Fe6PtNi5 (P4/mmm)

The starting structure is that of NiFe (Cmmm), with 1/6 of the Ni replaced by Pt in one ordered arrangement.

Method
VASP relaxed the cell in PBE, with PBE PAW potentials (Fe, Ni, Pt), a 450 eV cutoff, Gaussian smearing of 0.1 eV. A copy was also relaxed with the machine-learned potential PET-OMat-S.

Computing times, on virtual CPUs of a shared server
Method | k-points | One run
PBE (VASP) | 12×12×2 | 3.5 min on 16 CPUs
PET-OMat-S | n/a | under 1 s on 1 CPU
One run is the wall time to compute the 12-atom cell from scratch, at fixed geometry with those k-points, plus any analysis of its bands, orbitals and charges, which differs between methods.

The spins were started parallel, and another order may lie lower.

Properties
Property | Method and value
Formation energy (eV/atom) | PBE gives −0.067, PET-OMat-S gives −0.068
Spin moment per atom (μB) | PBE gives 1.65
Volume per atom (Å³) | PBE gives 11.83, PET-OMat-S gives 11.73
Bulk modulus (GPa) | PET-OMat-S gives 99

It has no band gap in PBE, and the states at the Fermi level are mainly Fe d and Ni d. The force field EAM disagrees on the bulk modulus, giving 141 GPa.

Stability
At 0 K, PET-OMat-S finds no imaginary vibration at the zone centre.

Structure
The crystal is tetragonal (P4/mmm). Its primitive cell in JSON:
{"lattice_angstrom": [[1.8191, 0.0, 1.8191], [1.8191, 0.0, -1.8191], [0.0, 21.4568, 0.0]], "species": ["Fe", "Fe", "Fe", "Fe", "Fe", "Fe", "Ni", "Ni", "Ni", "Ni", "Ni", "Pt"], "fractional": [[0.0, 0.0, 0.4186], [0.0, 0.0, 0.5814], [0.0, 0.0, 0.7443], [0.0, 0.0, 0.9073], [0.0, 0.0, 0.0927], [0.0, 0.0, 0.2557], [0.5, 0.5, 0.5], [0.5, 0.5, 0.6628], [0.5, 0.5, 0.8258], [0.5, 0.5, 0.1742], [0.5, 0.5, 0.3372], [0.5, 0.5, 0.0]]}